Relaxed structures: Co3Ni8

In Co3Ni8, every Ni atom was replaced by Cu, Pd or Pt. Each began in the structure of Co3Ni8, and the atoms and the lattice relaxed within its symmetry.

Co3Pt8 (C2/m), held on the lattice of Co3Ni8, spin-polarized, relaxed in PBEsol (Quantum ESPRESSO):
{"group": "C2/m", "cell": {"a": 7.786, "b": 3.45, "c": 8.794, "beta": 104.8}, "sites": [["Co", "2a", 0, 0, 0], ["Co", "4i", 0.0453, 0.5, 0.8265], ["Pt", "4i", 0.0914, 0, 0.6466], ["Pt", "4i", 0.1351, 0.5, 0.4499], ["Pt", "4i", 0.1757, 0, 0.2587], ["Pt", "4i", 0.2203, 0.5, 0.0821]]}
